Orthorhombic Ta3NbC3Si from first principles

The starting structure is that of TaC (Fm-3m), with 1/4 of the C replaced by Si and 1/4 of the Ta replaced by Nb in one ordered arrangement.

How was it computed?
r2SCAN: meta-GGA DFT (VASP), gave the structure
PBE: plane-wave DFT (GPAW), relaxed for itself
PET-OMAD-S: machine-learned potential, relaxed for itself

Computing times, on virtual CPUs of a shared server
Method | k-points | One run
r2SCAN (VASP) | 11×11×11 | not given
r2SCAN (GPAW) | 11×11×11 | 9.9 min on 8 CPUs
PBE (GPAW) | 11×11×11 | 1.9 min on 8 CPUs
LAK (VASP) | 11×11×11 | not given
PET-OMAD-S | n/a | under 1 s on 1 CPU
One run is the wall time to compute the 8-atom cell from scratch, at fixed geometry with those k-points, plus any analysis of its bands, orbitals and charges, which differs between methods.

The density of states is a broadened average over interpolated bands, and can be 20% or more from the value at the Fermi level itself. The formation energy's elemental references include diamond-cubic C.

What does the calculation predict?
Property | r2SCAN | PBE | PET-OMAD-S
Formation energy (eV/atom) | −0.245 | −0.199 | −0.265
Volume per atom (Å³) | 12.58 | 12.67 | 12.39
Bulk modulus (GPa) | n/a | n/a | 245
Density of states at E_F (states/eV per atom) | 0.41 | 0.45 | n/a

It has no band gap in r2SCAN, and the states at the Fermi level are mainly Ta d and Nb d.

What is known of its stability?
At 0 K, PET-OMAD-S finds it unstable, with imaginary vibration in a supercell of 64 atoms (down to 25i cm⁻¹).

Where are the atoms?
The crystal is orthorhombic (Immm). Its primitive cell in JSON:
{"lattice_angstrom": [[-2.3425, -2.3234, 4.6237], [2.3425, 2.3234, 4.6237], [-2.3425, 2.3234, -4.6237]], "species": ["C", "C", "C", "Si", "Nb", "Ta", "Ta", "Ta"], "fractional": [[0.0, 0.0, 0.0], [0.2474, 0.7474, 0.5], [0.7526, 0.2526, 0.5], [0.5, 0.5, 0.0], [0.5, 0.0, 0.5], [0.7668, 0.7668, 0.0], [0.2332, 0.2332, 0.0], [0.0, 0.5, 0.5]]}